Computed properties of RbAuSe2O8 (P-1)

This crystal was derived from RbAuS2O8 (P-1) by replacing S by Se.

How was it computed?
We optimised the atoms and lattice with plane-wave r2SCAN in our DFT code, keeping the symmetry. For comparison we relaxed it with the hybrid HSE06 (VASP) and PBEsol (our DFT code).

Computing times, on virtual CPUs of a shared AMD EPYC server
Method | k-points | One run
r2SCAN (our DFT code) | 6×5×3 | 1.7 min on 1 CPU
PBEsol (our DFT code) | 6×5×3 | 70 s on 1 CPU
r2SCAN+D4 (our DFT code) | 6×5×3 | 66 s on 1 CPU
HSE06 (VASP) | 4×3×2 | not given
One run is the wall time to compute the 12-atom cell from scratch, at fixed geometry with those k-points, plus any analysis of its bands, orbitals and charges, which differs between methods. Semilocal runs correct the energies, forces and stresses of HSE06 (VASP) for a coarse k-mesh, and a single run's time leaves them out.

The HSE06 k-mesh is coarse, which can put its gap about 0.05 eV off.

Where are the atoms?
data_RbAuSe2O8
_symmetry_space_group_name_H-M 'P-1'
_symmetry_Int_Tables_number 2
_cell_length_a 4.342
_cell_length_b 5.238
_cell_length_c 9.201
_cell_angle_alpha 75.26
_cell_angle_beta 87.46
_cell_angle_gamma 73.61
loop_
_atom_site_label
_atom_site_fract_x
_atom_site_fract_y
_atom_site_fract_z
O1 0.7975 0.2618 0.4225
O2 0.2161 0.6037 0.3074
O3 0.6912 0.5567 0.1214
O4 0.4897 0.0998 0.2427
Se1 0.5549 0.3756 0.2644
Rb1 0 0 0
Au1 0 0.5 0.5

Au has 4 O at 1.99 Å.

What does the calculation predict?
Property | r2SCAN | HSE06 | PBEsol
Band gap (eV) | 2.34 | 3.74 | 2.06
Formation energy (eV/atom) | −0.778 | −0.700 | −0.761
Volume per atom (Å³) | 16.17 | 17.37 | 16.67
Mean static permittivity | 6.6 | n/a | 7.6
Bulk modulus (GPa) | n/a | n/a | 13
Harmonic-mean hole mass (m_e) | 2.55 | 2.95 | n/a

In r2SCAN the gap is indirect; the valence edge is mainly O p; the conduction edge is mainly O p and Au d. LDA in the program VASP disagrees on the volume per atom, giving 14.88 Å³.

What is known of its stability?
At 0 K, r2SCAN finds no imaginary vibration at the zone centre.